MgTaVO6 (Cm)

This crystal was built from MgV2O6 (C2/m) by replacing 50% of the V by Ta in an ordered pattern.

Method
The geometry is from r2SCAN (VASP, 520 eV cutoff) under symmetry constraints. Single-point runs followed with G0W0@r2SCAN (VASP).

Computing times, on virtual CPUs of a shared Intel Xeon server
Method | k-points | One run
r2SCAN (VASP) | 8×8×4 | 4.5 min on 2 CPUs
rSCAN (VASP) | 8×8×4 | 2.8 min on 4 CPUs
mBEEF (VASP) | 8×8×4 | 4.3 min on 2 CPUs
DD-RSH-CAM (VASP) | 4×4×2 | 7.3 min on 8 CPUs
HSE06 (VASP) | 5×5×3 | 11 min on 16 CPUs
G0W0@r2SCAN (VASP) | 4×4×2 | 19 min on 16 CPUs
evGW@r2SCAN (VASP) | 4×4×2 | 18 min on 16 CPUs
One run is the wall time to compute the 9-atom cell from scratch, at fixed geometry with those k-points, plus any analysis of its bands, orbitals and charges, which differs between methods. One run of DD-RSH-CAM (VASP) leaves out the run for its permittivity. Semilocal runs correct the energies, forces and stresses of HSE06 (VASP) for a coarse k-mesh, and a single run's time leaves them out.

An atom moved by 0.8 Å as the cell relaxed, so its bonds may not be those that it was built with. The cell's proportions changed by 36% as it relaxed. The G0W0@r2SCAN k-mesh misses a band edge, which was reached by a step of 0.14 eV along the r2SCAN bands.

Properties
Band gap (eV): r2SCAN gives 2.70, G0W0@r2SCAN gives 4.37
Formation energy (eV/atom): r2SCAN gives −2.872
Volume per atom (Å³): r2SCAN gives 11.66

In r2SCAN the gap is nearly direct; the valence edge is mainly O p; the conduction edge is mainly V d. evGW@r2SCAN tends to overestimate gaps. The self-consistent evGW@r2SCAN in the program VASP gives a band gap of 5.54 eV. The Bethe-Salpeter method G0W0+BSE in the program VASP has no result, as it failed a test of convergence.

Stability
At 0 K, r2SCAN finds almost no stiffness against one strain, though PBEsol in the program Quantum ESPRESSO finds no imaginary vibration at the zone centre.

Structure
The crystal is monoclinic (Cm). Its primitive cell in POSCAR format:
MgTaVO6
1.0
4.7628 -1.8201 -0.0881
4.7628 1.8201 -0.0881
-2.6545 0 6.1044
O Mg Ta V
6 1 1 1
Direct
0.0168 0.0168 0.7159
0.9749 0.9749 0.2955
0.3072 0.3072 0.4244
0.6938 0.6938 0.5524
0.354 0.354 0.9055
0.6635 0.6635 0.1132
0.9909 0.9909 0.998
0.1827 0.1827 0.6418
0.8161 0.8161 0.3534